Relaxed structures: C5H5N3O

Hydrostatic pressure was applied to C5H5N3O. The atoms and the lattice relaxed at each pressure.

C5H5N3O (P-1), relaxed in r2SCAN+D3(BJ) (our DFT code):
{"group": "P-1", "cell": {"a": 5.052, "b": 5.665, "c": 9.76, "alpha": 97.46, "beta": 98.99, "gamma": 106.69}, "sites": [["C", "2i", 0.149, 0.8077, 0.3953], ["C", "2i", 0.2383, 0.616, 0.3341], ["C", "2i", 0.2859, 0.0586, 0.8743], ["C", "2i", 0.4241, 0.0814, 0.2852], ["C", "2i", 0.488, 0.1105, 0.7767], ["H", "2i", 0.0011, 0.226, 0.5354], ["H", "2i", 0.0743, 0.2295, 0.9956], ["H", "2i", 0.1622, 0.4269, 0.354], ["H", "2i", 0.2951, 0.4222, 0.903], ["H", "2i", 0.4996, 0.2687, 0.2628], ["N", "2i", 0.2149, 0.2533, 0.9295], ["N", "2i", 0.2428, 0.0408, 0.3719], ["N", "2i", 0.4207, 0.6568, 0.2486], ["O", "2i", 0.1953, 0.8432, 0.8984]]}

C5H5N3O (P-1), relaxed in vdW-DF3-opt1 (Quantum ESPRESSO):
{"group": "P-1", "cell": {"a": 5.012, "b": 5.621, "c": 9.656, "alpha": 97.41, "beta": 99.74, "gamma": 106.87}, "sites": [["C", "2i", 0.1469, 0.8075, 0.3974], ["C", "2i", 0.2384, 0.6139, 0.3365], ["C", "2i", 0.2834, 0.0564, 0.8745], ["C", "2i", 0.4261, 0.0856, 0.2863], ["C", "2i", 0.4856, 0.1087, 0.7758], ["H", "2i", 0.0074, 0.2273, 0.5328], ["H", "2i", 0.0664, 0.2288, 0.9979], ["H", "2i", 0.1618, 0.4207, 0.3576], ["H", "2i", 0.2934, 0.4262, 0.9019], ["H", "2i", 0.497, 0.7228, 0.7369], ["N", "2i", 0.2113, 0.2531, 0.9299], ["N", "2i", 0.2422, 0.0442, 0.3737], ["N", "2i", 0.4231, 0.6555, 0.2505], ["O", "2i", 0.1927, 0.8364, 0.8992]]}

C5H5N3O (P-1), relaxed in HSE06+D3(BJ) (our DFT code):
{"group": "P-1", "cell": {"a": 5.123, "b": 5.672, "c": 9.882, "alpha": 97.73, "beta": 97.06, "gamma": 106.8}, "sites": [["C", "2i", 0.1514, 0.81, 0.3955], ["C", "2i", 0.2419, 0.6189, 0.3353], ["C", "2i", 0.2834, 0.0581, 0.8738], ["C", "2i", 0.4251, 0.0815, 0.2847], ["C", "2i", 0.4857, 0.1098, 0.776], ["H", "2i", 0.0012, 0.7764, 0.4647], ["H", "2i", 0.0711, 0.2289, 0.9941], ["H", "2i", 0.1663, 0.4304, 0.356], ["H", "2i", 0.2917, 0.4201, 0.9011], ["H", "2i", 0.4999, 0.268, 0.2614], ["N", "2i", 0.2115, 0.252, 0.9279], ["N", "2i", 0.244, 0.0414, 0.3711], ["N", "2i", 0.4242, 0.6595, 0.2503], ["O", "2i", 0.1949, 0.8443, 0.8985]]}

C5H5N3O (P-1), at 2 GPa, relaxed in r2SCAN+D3(BJ) (our DFT code):
{"group": "P-1", "cell": {"a": 4.902, "b": 5.536, "c": 9.412, "alpha": 96.88, "beta": 101.38, "gamma": 106.97}, "sites": [["C", "2i", 0.1413, 0.7964, 0.3997], ["C", "2i", 0.2345, 0.6024, 0.3389], ["C", "2i", 0.285, 0.061, 0.8735], ["C", "2i", 0.4244, 0.0797, 0.2895], ["C", "2i", 0.4876, 0.1154, 0.7736], ["H", "2i", 0.0144, 0.2394, 0.5318], ["H", "2i", 0.0735, 0.2334, 0.9989], ["H", "2i", 0.1585, 0.4089, 0.3596], ["H", "2i", 0.2953, 0.4323, 0.9035], ["H", "2i", 0.4975, 0.7278, 0.7327], ["N", "2i", 0.2156, 0.259, 0.9311], ["N", "2i", 0.2381, 0.0355, 0.3766], ["N", "2i", 0.4202, 0.6463, 0.2524], ["O", "2i", 0.1924, 0.8389, 0.8971]]}

C5H5N3O (P-1), at 2 GPa, relaxed in rVV10 (our DFT code):
{"group": "P-1", "cell": {"a": 4.944, "b": 5.544, "c": 9.465, "alpha": 96.93, "beta": 101.18, "gamma": 107.33}, "sites": [["C", "2i", 0.139, 0.7954, 0.4002], ["C", "2i", 0.2313, 0.6002, 0.3397], ["C", "2i", 0.2852, 0.0614, 0.8729], ["C", "2i", 0.4265, 0.0809, 0.2908], ["C", "2i", 0.4875, 0.1158, 0.7728], ["H", "2i", 0.0183, 0.2409, 0.5319], ["H", "2i", 0.0729, 0.2347, 0.9987], ["H", "2i", 0.1541, 0.4055, 0.3606], ["H", "2i", 0.295, 0.4358, 0.9025], ["H", "2i", 0.4937, 0.7251, 0.7311], ["N", "2i", 0.2152, 0.2606, 0.9302], ["N", "2i", 0.2387, 0.037, 0.3778], ["N", "2i", 0.4186, 0.6438, 0.2533], ["O", "2i", 0.1923, 0.837, 0.8975]]}

C5H5N3O (P-1), at 2 GPa, relaxed in vdW-DF3-opt1 (Quantum ESPRESSO):
{"group": "P-1", "cell": {"a": 4.881, "b": 5.508, "c": 9.339, "alpha": 96.99, "beta": 101.99, "gamma": 107.04}, "sites": [["C", "2i", 0.1401, 0.7978, 0.4006], ["C", "2i", 0.2356, 0.6021, 0.3405], ["C", "2i", 0.283, 0.0592, 0.874], ["C", "2i", 0.4272, 0.0842, 0.2903], ["C", "2i", 0.4851, 0.1133, 0.7733], ["H", "2i", 0.0198, 0.2387, 0.5307], ["H", "2i", 0.0656, 0.2327, 0.0011], ["H", "2i", 0.1599, 0.4053, 0.3626], ["H", "2i", 0.2936, 0.4358, 0.9027], ["H", "2i", 0.493, 0.7195, 0.7324], ["N", "2i", 0.2123, 0.2588, 0.9317], ["N", "2i", 0.2384, 0.0396, 0.3775], ["N", "2i", 0.4232, 0.6461, 0.2535], ["O", "2i", 0.1908, 0.8333, 0.8981]]}

C5H5N3O (P-1), at 2 GPa, relaxed in HSE06+D3(BJ) (our DFT code):
{"group": "P-1", "cell": {"a": 4.942, "b": 5.532, "c": 9.461, "alpha": 97.24, "beta": 100.18, "gamma": 107.08}, "sites": [["C", "2i", 0.1436, 0.799, 0.4], ["C", "2i", 0.2373, 0.6049, 0.3398], ["C", "2i", 0.2836, 0.0609, 0.8734], ["C", "2i", 0.4241, 0.0799, 0.2887], ["C", "2i", 0.4865, 0.1149, 0.7733], ["H", "2i", 0.0115, 0.2364, 0.5311], ["H", "2i", 0.0711, 0.2336, 0.9979], ["H", "2i", 0.1618, 0.4118, 0.3611], ["H", "2i", 0.2935, 0.4315, 0.9025], ["H", "2i", 0.4993, 0.7283, 0.7347], ["N", "2i", 0.2136, 0.2586, 0.9302], ["N", "2i", 0.2388, 0.0365, 0.3758], ["N", "2i", 0.4227, 0.6484, 0.2536], ["O", "2i", 0.1926, 0.84, 0.8973]]}

C5H5N3O (P-1), at 4 GPa, relaxed in r2SCAN+D3(BJ) (our DFT code):
{"group": "P-1", "cell": {"a": 4.814, "b": 5.458, "c": 9.209, "alpha": 96.58, "beta": 102.73, "gamma": 106.92}, "sites": [["C", "2i", 0.1367, 0.7892, 0.4016], ["C", "2i", 0.2337, 0.5942, 0.3413], ["C", "2i", 0.2845, 0.0627, 0.8734], ["C", "2i", 0.4239, 0.0782, 0.2917], ["C", "2i", 0.4873, 0.1187, 0.7723], ["H", "2i", 0.0225, 0.248, 0.5304], ["H", "2i", 0.0715, 0.2353, 0.0014], ["H", "2i", 0.1588, 0.3984, 0.3626], ["H", "2i", 0.2939, 0.438, 0.9043], ["H", "2i", 0.4969, 0.7265, 0.7304], ["N", "2i", 0.2151, 0.2623, 0.9326], ["N", "2i", 0.2343, 0.0316, 0.3788], ["N", "2i", 0.4212, 0.6399, 0.2541], ["O", "2i", 0.1914, 0.8366, 0.8965]]}

C5H5N3O (P-1), at 4 GPa, relaxed in rVV10 (our DFT code):
{"group": "P-1", "cell": {"a": 4.856, "b": 5.471, "c": 9.28, "alpha": 96.71, "beta": 102.51, "gamma": 107.42}, "sites": [["C", "2i", 0.1347, 0.79, 0.4018], ["C", "2i", 0.2301, 0.5936, 0.3418], ["C", "2i", 0.2848, 0.0624, 0.8729], ["C", "2i", 0.4269, 0.0807, 0.2927], ["C", "2i", 0.4871, 0.118, 0.7717], ["H", "2i", 0.0263, 0.2475, 0.531], ["H", "2i", 0.0715, 0.2366, 0.0009], ["H", "2i", 0.1539, 0.397, 0.3636], ["H", "2i", 0.2942, 0.4408, 0.903], ["H", "2i", 0.4917, 0.7226, 0.729], ["N", "2i", 0.215, 0.2633, 0.9315], ["N", "2i", 0.2358, 0.0347, 0.3796], ["N", "2i", 0.4191, 0.6387, 0.2549], ["O", "2i", 0.191, 0.8342, 0.8971]]}

C5H5N3O (P-1), at 4 GPa, relaxed in vdW-DF3-opt1 (Quantum ESPRESSO):
{"group": "P-1", "cell": {"a": 4.804, "b": 5.441, "c": 9.148, "alpha": 96.9, "beta": 103.33, "gamma": 107.09}, "sites": [["C", "2i", 0.1375, 0.7922, 0.4027], ["C", "2i", 0.2379, 0.5961, 0.3436], ["C", "2i", 0.2823, 0.0602, 0.8739], ["C", "2i", 0.4265, 0.0833, 0.2919], ["C", "2i", 0.484, 0.1154, 0.7721], ["H", "2i", 0.0254, 0.2455, 0.5291], ["H", "2i", 0.0644, 0.2345, 0.0036], ["H", "2i", 0.1651, 0.3977, 0.3671], ["H", "2i", 0.2922, 0.4406, 0.9035], ["H", "2i", 0.4939, 0.7181, 0.7312], ["N", "2i", 0.2123, 0.2616, 0.9334], ["N", "2i", 0.2347, 0.0365, 0.379], ["N", "2i", 0.4265, 0.6416, 0.2559], ["O", "2i", 0.1894, 0.8306, 0.8972]]}

C5H5N3O (P-1), at 4 GPa, relaxed in HSE06+D3(BJ) (our DFT code):
{"group": "P-1", "cell": {"a": 4.841, "b": 5.448, "c": 9.231, "alpha": 96.84, "beta": 101.86, "gamma": 106.93}, "sites": [["C", "2i", 0.1392, 0.7924, 0.4022], ["C", "2i", 0.2362, 0.5969, 0.3423], ["C", "2i", 0.2832, 0.0627, 0.8734], ["C", "2i", 0.4238, 0.0789, 0.2908], ["C", "2i", 0.4861, 0.1181, 0.772], ["H", "2i", 0.0192, 0.2441, 0.5293], ["H", "2i", 0.0697, 0.236, 0.0005], ["H", "2i", 0.1614, 0.4012, 0.3641], ["H", "2i", 0.2926, 0.4378, 0.9034], ["H", "2i", 0.4987, 0.7264, 0.7325], ["N", "2i", 0.2135, 0.2623, 0.9319], ["N", "2i", 0.2355, 0.0334, 0.3781], ["N", "2i", 0.4236, 0.6421, 0.2555], ["O", "2i", 0.1917, 0.8377, 0.8968]]}

C5H5N3O (P-1), at 6 GPa, relaxed in r2SCAN+D3(BJ) (our DFT code):
{"group": "P-1", "cell": {"a": 4.751, "b": 5.401, "c": 9.06, "alpha": 96.46, "beta": 103.69, "gamma": 106.87}, "sites": [["C", "2i", 0.134, 0.7838, 0.403], ["C", "2i", 0.2346, 0.5884, 0.3432], ["C", "2i", 0.284, 0.0639, 0.8736], ["C", "2i", 0.4229, 0.0768, 0.2928], ["C", "2i", 0.4867, 0.121, 0.7716], ["H", "2i", 0.0277, 0.2545, 0.5295], ["H", "2i", 0.0696, 0.2368, 0.0034], ["H", "2i", 0.1615, 0.3911, 0.3653], ["H", "2i", 0.2923, 0.442, 0.9049], ["H", "2i", 0.4977, 0.7259, 0.7294], ["N", "2i", 0.2145, 0.2647, 0.934], ["N", "2i", 0.2309, 0.0284, 0.3799], ["N", "2i", 0.4234, 0.6356, 0.2555], ["O", "2i", 0.1907, 0.8348, 0.8961]]}

C5H5N3O (P-1), at 6 GPa, relaxed in rVV10 (our DFT code):
{"group": "P-1", "cell": {"a": 4.798, "b": 5.418, "c": 9.127, "alpha": 96.62, "beta": 103.48, "gamma": 107.4}, "sites": [["C", "2i", 0.132, 0.7858, 0.403], ["C", "2i", 0.231, 0.589, 0.3437], ["C", "2i", 0.2844, 0.0633, 0.8731], ["C", "2i", 0.4263, 0.0801, 0.2938], ["C", "2i", 0.4867, 0.1196, 0.7711], ["H", "2i", 0.0313, 0.2526, 0.5303], ["H", "2i", 0.07, 0.2379, 0.0028], ["H", "2i", 0.1566, 0.3911, 0.3665], ["H", "2i", 0.2928, 0.4443, 0.9036], ["H", "2i", 0.4918, 0.7214, 0.728], ["N", "2i", 0.2147, 0.2654, 0.9329], ["N", "2i", 0.2328, 0.0326, 0.3806], ["N", "2i", 0.4211, 0.6352, 0.2562], ["O", "2i", 0.1903, 0.8321, 0.8967]]}

C5H5N3O (P-1), at 6 GPa, relaxed in vdW-DF3-opt1 (Quantum ESPRESSO):
{"group": "P-1", "cell": {"a": 4.75, "b": 5.389, "c": 8.994, "alpha": 96.81, "beta": 104.3, "gamma": 106.99}, "sites": [["C", "2i", 0.1354, 0.7865, 0.4041], ["C", "2i", 0.24, 0.5904, 0.3458], ["C", "2i", 0.2818, 0.0617, 0.874], ["C", "2i", 0.4252, 0.0813, 0.2929], ["C", "2i", 0.4835, 0.118, 0.7713], ["H", "2i", 0.0297, 0.2522, 0.5281], ["H", "2i", 0.0626, 0.236, 0.0057], ["H", "2i", 0.1698, 0.3909, 0.3704], ["H", "2i", 0.2904, 0.4446, 0.9043], ["H", "2i", 0.4956, 0.7184, 0.7305], ["N", "2i", 0.2119, 0.2641, 0.935], ["N", "2i", 0.231, 0.0327, 0.38], ["N", "2i", 0.4294, 0.6373, 0.2574], ["O", "2i", 0.1889, 0.8291, 0.8965]]}

C5H5N3O (P-1), at 6 GPa, relaxed in HSE06+D3(BJ) (our DFT code):
{"group": "P-1", "cell": {"a": 4.773, "b": 5.389, "c": 9.062, "alpha": 96.66, "beta": 103.03, "gamma": 106.78}, "sites": [["C", "2i", 0.1366, 0.7873, 0.4038], ["C", "2i", 0.2368, 0.5911, 0.3442], ["C", "2i", 0.2829, 0.0641, 0.8736], ["C", "2i", 0.4227, 0.0776, 0.292], ["C", "2i", 0.4858, 0.1204, 0.7713], ["H", "2i", 0.0241, 0.25, 0.528], ["H", "2i", 0.0681, 0.2377, 0.0027], ["H", "2i", 0.1634, 0.3939, 0.3665], ["H", "2i", 0.2913, 0.4422, 0.9043], ["H", "2i", 0.4997, 0.7258, 0.7315], ["N", "2i", 0.2132, 0.265, 0.9334], ["N", "2i", 0.2321, 0.0304, 0.3794], ["N", "2i", 0.4253, 0.6376, 0.2568], ["O", "2i", 0.1911, 0.836, 0.8964]]}

C5H5N3O (P-1), at 8 GPa, relaxed in r2SCAN+D3(BJ) (our DFT code):
{"group": "P-1", "cell": {"a": 4.705, "b": 5.357, "c": 8.939, "alpha": 96.41, "beta": 104.46, "gamma": 106.82}, "sites": [["C", "2i", 0.1322, 0.7798, 0.404], ["C", "2i", 0.2359, 0.5842, 0.3447], ["C", "2i", 0.2836, 0.0647, 0.8738], ["C", "2i", 0.4219, 0.0759, 0.2934], ["C", "2i", 0.4864, 0.1226, 0.7712], ["H", "2i", 0.0311, 0.2594, 0.5287], ["H", "2i", 0.068, 0.2377, 0.0052], ["H", "2i", 0.1643, 0.3858, 0.3674], ["H", "2i", 0.2909, 0.445, 0.9057], ["H", "2i", 0.4986, 0.7253, 0.7289], ["N", "2i", 0.214, 0.2664, 0.9353], ["N", "2i", 0.2282, 0.0261, 0.3807], ["N", "2i", 0.4254, 0.6325, 0.2565], ["O", "2i", 0.19, 0.833, 0.8957]]}

C5H5N3O (P-1), at 8 GPa, relaxed in rVV10 (our DFT code):
{"group": "P-1", "cell": {"a": 4.755, "b": 5.375, "c": 9.007, "alpha": 96.63, "beta": 104.24, "gamma": 107.45}, "sites": [["C", "2i", 0.1304, 0.7835, 0.4038], ["C", "2i", 0.2322, 0.5863, 0.3453], ["C", "2i", 0.2839, 0.0634, 0.8734], ["C", "2i", 0.4262, 0.0806, 0.2944], ["C", "2i", 0.486, 0.1202, 0.7707], ["H", "2i", 0.035, 0.2558, 0.53], ["H", "2i", 0.0685, 0.2387, 0.0044], ["H", "2i", 0.1599, 0.3876, 0.3692], ["H", "2i", 0.2918, 0.4467, 0.9041], ["H", "2i", 0.4917, 0.7193, 0.7276], ["N", "2i", 0.2145, 0.2666, 0.9341], ["N", "2i", 0.2308, 0.0318, 0.3811], ["N", "2i", 0.423, 0.6333, 0.2573], ["O", "2i", 0.1895, 0.8298, 0.8965]]}

C5H5N3O (P-1), at 8 GPa, relaxed in vdW-DF3-opt1 (Quantum ESPRESSO):
{"group": "P-1", "cell": {"a": 4.706, "b": 5.347, "c": 8.876, "alpha": 96.78, "beta": 105.08, "gamma": 106.94}, "sites": [["C", "2i", 0.134, 0.7822, 0.4051], ["C", "2i", 0.2421, 0.5861, 0.3474], ["C", "2i", 0.2815, 0.0626, 0.8741], ["C", "2i", 0.4242, 0.08, 0.2936], ["C", "2i", 0.483, 0.1199, 0.7709], ["H", "2i", 0.0327, 0.2576, 0.5274], ["H", "2i", 0.0613, 0.237, 0.0075], ["H", "2i", 0.1741, 0.3858, 0.373], ["H", "2i", 0.289, 0.4475, 0.905], ["H", "2i", 0.4967, 0.7183, 0.73], ["N", "2i", 0.2118, 0.2659, 0.9364], ["N", "2i", 0.2282, 0.0297, 0.3806], ["N", "2i", 0.432, 0.6342, 0.2585], ["O", "2i", 0.1883, 0.8275, 0.8959]]}

C5H5N3O (P-1), at 8 GPa, relaxed in HSE06+D3(BJ) (our DFT code):
{"group": "P-1", "cell": {"a": 4.716, "b": 5.342, "c": 8.943, "alpha": 96.55, "beta": 103.91, "gamma": 106.73}, "sites": [["C", "2i", 0.1341, 0.784, 0.4048], ["C", "2i", 0.2365, 0.587, 0.3453], ["C", "2i", 0.2827, 0.0648, 0.8738], ["C", "2i", 0.4224, 0.0775, 0.2929], ["C", "2i", 0.4856, 0.1218, 0.7709], ["H", "2i", 0.0285, 0.254, 0.5273], ["H", "2i", 0.0669, 0.239, 0.0043], ["H", "2i", 0.1641, 0.3885, 0.3681], ["H", "2i", 0.2907, 0.4455, 0.905], ["H", "2i", 0.4993, 0.7242, 0.7305], ["N", "2i", 0.213, 0.2668, 0.9346], ["N", "2i", 0.2299, 0.0289, 0.3805], ["N", "2i", 0.4259, 0.6344, 0.2574], ["O", "2i", 0.1905, 0.8342, 0.8961]]}
